Relaxed structures: Ba2ZrO4

A uniaxial stress strained Ba2ZrO4 along [001]. Positive strain is tensile. The atoms and the rest of the lattice relaxed, so that the only stress is the imposed one.

Ba2ZrO4 (I4/mmm), relaxed in OFR2 (VASP):
{"group": "I4/mmm", "cell": {"a": 4.175, "c": 13.344}, "sites": [["Ba", "4e", 0, 0, 0.3527], ["O", "4c", 0, 0.5, 0], ["O", "4e", 0, 0, 0.1585], ["Zr", "2a", 0, 0, 0]]}

Ba2ZrO4 (I4/mmm), +1% uniaxial strain along [001], relaxed in HSE06 (VASP):
{"group": "I4/mmm", "cell": {"a": 4.176, "c": 13.554}, "sites": [["Ba", "4e", 0, 0, 0.3525], ["O", "4c", 0, 0.5, 0], ["O", "4e", 0, 0, 0.1564], ["Zr", "2a", 0, 0, 0]]}

Ba2ZrO4 (I4/mmm), +1% uniaxial strain along [001], relaxed in PBEsol (VASP):
{"group": "I4/mmm", "cell": {"a": 4.163, "c": 13.457}, "sites": [["Ba", "4e", 0, 0, 0.3527], ["O", "4c", 0, 0.5, 0], ["O", "4e", 0, 0, 0.1577], ["Zr", "2a", 0, 0, 0]]}

Ba2ZrO4 (I4/mmm), +1% uniaxial strain along [001], relaxed in r2SCAN (VASP):
{"group": "I4/mmm", "cell": {"a": 4.187, "c": 13.605}, "sites": [["Ba", "4e", 0, 0, 0.3524], ["O", "4c", 0, 0.5, 0], ["O", "4e", 0, 0, 0.1566], ["Zr", "2a", 0, 0, 0]]}

Ba2ZrO4 (I4/mmm), +1% uniaxial strain along [001], relaxed in LDA (GPAW):
{"group": "I4/mmm", "cell": {"a": 4.118, "c": 13.415}, "sites": [["Ba", "4e", 0, 0, 0.3529], ["O", "4c", 0, 0.5, 0], ["O", "4e", 0, 0, 0.1565], ["Zr", "2a", 0, 0, 0]]}

Ba2ZrO4 (I4/mmm), +1% uniaxial strain along [001], relaxed in OFR2 (VASP):
{"group": "I4/mmm", "cell": {"a": 4.166, "c": 13.478}, "sites": [["Ba", "4e", 0, 0, 0.3525], ["O", "4c", 0, 0.5, 0], ["O", "4e", 0, 0, 0.1577], ["Zr", "2a", 0, 0, 0]]}

Ba2ZrO4 (I4/mmm), +2% uniaxial strain along [001], relaxed in HSE06 (VASP):
{"group": "I4/mmm", "cell": {"a": 4.167, "c": 13.689}, "sites": [["Ba", "4e", 0, 0, 0.3525], ["O", "4c", 0, 0.5, 0], ["O", "4e", 0, 0, 0.1556], ["Zr", "2a", 0, 0, 0]]}

Ba2ZrO4 (I4/mmm), +2% uniaxial strain along [001], relaxed in PBEsol (VASP):
{"group": "I4/mmm", "cell": {"a": 4.154, "c": 13.591}, "sites": [["Ba", "4e", 0, 0, 0.3526], ["O", "4c", 0, 0.5, 0], ["O", "4e", 0, 0, 0.1569], ["Zr", "2a", 0, 0, 0]]}

Ba2ZrO4 (I4/mmm), +2% uniaxial strain along [001], relaxed in r2SCAN (VASP):
{"group": "I4/mmm", "cell": {"a": 4.178, "c": 13.74}, "sites": [["Ba", "4e", 0, 0, 0.3524], ["O", "4c", 0, 0.5, 0], ["O", "4e", 0, 0, 0.1558], ["Zr", "2a", 0, 0, 0]]}

Ba2ZrO4 (I4/mmm), +2% uniaxial strain along [001], relaxed in LDA (GPAW):
{"group": "I4/mmm", "cell": {"a": 4.109, "c": 13.548}, "sites": [["Ba", "4e", 0, 0, 0.3528], ["O", "4c", 0, 0.5, 0], ["O", "4e", 0, 0, 0.1558], ["Zr", "2a", 0, 0, 0]]}

Ba2ZrO4 (I4/mmm), +2% uniaxial strain along [001], relaxed in OFR2 (VASP):
{"group": "I4/mmm", "cell": {"a": 4.156, "c": 13.612}, "sites": [["Ba", "4e", 0, 0, 0.3524], ["O", "4c", 0, 0.5, 0], ["O", "4e", 0, 0, 0.1569], ["Zr", "2a", 0, 0, 0]]}

Ba2ZrO4 (I4/mmm), +3% uniaxial strain along [001], relaxed in HSE06 (VASP):
{"group": "I4/mmm", "cell": {"a": 4.158, "c": 13.823}, "sites": [["Ba", "4e", 0, 0, 0.3526], ["O", "4c", 0, 0.5, 0], ["O", "4e", 0, 0, 0.1547], ["Zr", "2a", 0, 0, 0]]}

Ba2ZrO4 (I4/mmm), +3% uniaxial strain along [001], relaxed in PBEsol (VASP):
{"group": "I4/mmm", "cell": {"a": 4.146, "c": 13.724}, "sites": [["Ba", "4e", 0, 0, 0.3527], ["O", "4c", 0, 0.5, 0], ["O", "4e", 0, 0, 0.1561], ["Zr", "2a", 0, 0, 0]]}

Ba2ZrO4 (I4/mmm), +3% uniaxial strain along [001], relaxed in r2SCAN (VASP):
{"group": "I4/mmm", "cell": {"a": 4.169, "c": 13.874}, "sites": [["Ba", "4e", 0, 0, 0.3525], ["O", "4c", 0, 0.5, 0], ["O", "4e", 0, 0, 0.155], ["Zr", "2a", 0, 0, 0]]}

Ba2ZrO4 (I4/mmm), +3% uniaxial strain along [001], relaxed in LDA (GPAW):
{"group": "I4/mmm", "cell": {"a": 4.1, "c": 13.68}, "sites": [["Ba", "4e", 0, 0, 0.3528], ["O", "4c", 0, 0.5, 0], ["O", "4e", 0, 0, 0.155], ["Zr", "2a", 0, 0, 0]]}

Ba2ZrO4 (I4/mmm), +3% uniaxial strain along [001], relaxed in OFR2 (VASP):
{"group": "I4/mmm", "cell": {"a": 4.147, "c": 13.745}, "sites": [["Ba", "4e", 0, 0, 0.3524], ["O", "4c", 0, 0.5, 0], ["O", "4e", 0, 0, 0.1561], ["Zr", "2a", 0, 0, 0]]}

Ba2ZrO4 (I4/mmm), +3% uniaxial strain along [001], relaxed in LAK (VASP):
{"group": "I4/mmm", "cell": {"a": 4.202, "c": 14.018}, "sites": [["Ba", "4e", 0, 0, 0.352], ["O", "4c", 0, 0.5, 0], ["O", "4e", 0, 0, 0.1549], ["Zr", "2a", 0, 0, 0]]}

Ba2ZrO4 (I4/mmm), +3% uniaxial strain along [001], other dimensions held, relaxed in HSE06 (VASP):
{"group": "I4/mmm", "cell": {"a": 4.186, "c": 13.823}, "sites": [["Ba", "4e", 0, 0, 0.3531], ["O", "4c", 0, 0.5, 0], ["O", "4e", 0, 0, 0.1544], ["Zr", "2a", 0, 0, 0]]}

Ba2ZrO4 (I4/mmm), +3% uniaxial strain along [001], other dimensions held, relaxed in PBEsol (VASP):
{"group": "I4/mmm", "cell": {"a": 4.173, "c": 13.724}, "sites": [["Ba", "4e", 0, 0, 0.3531], ["O", "4c", 0, 0.5, 0], ["O", "4e", 0, 0, 0.1558], ["Zr", "2a", 0, 0, 0]]}

Ba2ZrO4 (I4/mmm), +3% uniaxial strain along [001], other dimensions held, relaxed in r2SCAN (VASP):
{"group": "I4/mmm", "cell": {"a": 4.197, "c": 13.874}, "sites": [["Ba", "4e", 0, 0, 0.3529], ["O", "4c", 0, 0.5, 0], ["O", "4e", 0, 0, 0.1547], ["Zr", "2a", 0, 0, 0]]}

Ba2ZrO4 (I4/mmm), +3% uniaxial strain along [001], other dimensions held, relaxed in LDA (GPAW):
{"group": "I4/mmm", "cell": {"a": 4.127, "c": 13.68}, "sites": [["Ba", "4e", 0, 0, 0.3533], ["O", "4c", 0, 0.5, 0], ["O", "4e", 0, 0, 0.1547], ["Zr", "2a", 0, 0, 0]]}

Ba2ZrO4 (I4/mmm), +3% uniaxial strain along [001], other dimensions held, relaxed in OFR2 (VASP):
{"group": "I4/mmm", "cell": {"a": 4.175, "c": 13.745}, "sites": [["Ba", "4e", 0, 0, 0.3528], ["O", "4c", 0, 0.5, 0], ["O", "4e", 0, 0, 0.1559], ["Zr", "2a", 0, 0, 0]]}
